Trigonal MgCd3Zn2Se6 from first principles

MgCd3Zn2Se6 was modelled from MgCd3Zn2O6 (P3m1; itself made from ZnO by substitution) by replacing O by Se.

Method
Our DFT code relaxed the cell in r2SCAN, with our DFT code's soft PAW datasets, plane waves to 500 eV, Gaussian smearing of 0.02 eV. That geometry also served for the hybrid HSE06 (VASP).

Computing times, on virtual CPUs of a shared AMD EPYC server
Method | k-points | One run
r2SCAN (our DFT code) | 7×7×1 | 68 s on 1 CPU
LMBJ (VASP) | 7×7×1 | not given
r2SCAN+rVV10 (our DFT code) | 7×7×1 | 33 s on 4 CPUs
HSEsol (VASP) | 4×4×1 | not given
HSE06 (VASP) | 4×4×1 | not given
One run is the wall time to compute the 12-atom cell from scratch, at fixed geometry with those k-points, plus any analysis of its bands, orbitals and charges, which differs between methods. Semilocal runs correct the energies, forces and stresses of HSE06 (VASP) for a coarse k-mesh, and a single run's time leaves them out.

For the thermal conductivity, force constants were fitted to randomly displaced supercells, with k-meshes of their own, for the phonons' Boltzmann equation with three-phonon, four-phonon and isotope scattering. The crystal is perfect, ordered and at its 0 K volume, and conduction and scattering by electrons are left out. With r2SCAN or PBEsol, half of about 90 measured crystals came within a fifth and nine in ten within a factor of 2, not counting the softest and most anharmonic, for which no value is given. A random alloy can conduct several times less than an ordered one, and tens of times less if its masses differ widely. A learned potential lacks long-range dipole forces, and is typically 10 to 25% from DFT. The HSE06 k-mesh is coarse, which can put its gap about 0.05 eV off.

Structure
data_MgCd3Zn2Se6
_symmetry_space_group_name_H-M 'P3m1'
_symmetry_Int_Tables_number 156
_cell_length_a 4.194
_cell_length_b 4.194
_cell_length_c 20.758
_cell_angle_alpha 90
_cell_angle_beta 90
_cell_angle_gamma 120
loop_
_atom_site_label
_atom_site_fract_x
_atom_site_fract_y
_atom_site_fract_z
Se1 0.6667 0.3333 0.2894
Se2 0.3333 0.6667 0.1355
Se3 0.6667 0.3333 0.6305
Se4 0.3333 0.6667 0.4537
Se5 0.6667 0.3333 0.9591
Se6 0.3333 0.6667 0.7837
Mg1 0.3333 0.6667 0.3298
Zn1 0.6667 0.3333 0.1711
Zn2 0.3333 0.6667 0.6655
Cd1 0.3333 0.6667 0.0078
Cd2 0.6667 0.3333 0.5028
Cd3 0.6667 0.3333 0.8318

Properties
Property | r2SCAN | HSE06
Band gap (eV) | 1.37 | 1.86
Formation energy (eV/atom) | −0.884 | n/a
Volume per atom (Å³) | 26.35 | n/a
Mean lattice thermal conductivity at 300 K (W/(m K)) | 4.45 | n/a

In r2SCAN the gap is direct; the valence edge is mainly Se p; the conduction edge is mainly Cd s, Zn s and Se s. LDA in the program GPAW disagrees on the band gap, giving 0.59 eV. Local-orbital PBEsol in the program CP2K disagrees on the band gap, giving 0.66 eV.

Stability
At 0 K, r2SCAN finds no imaginary vibration at the zone centre, though PBEsol in our DFT code finds a vibration that is very soft or unstable.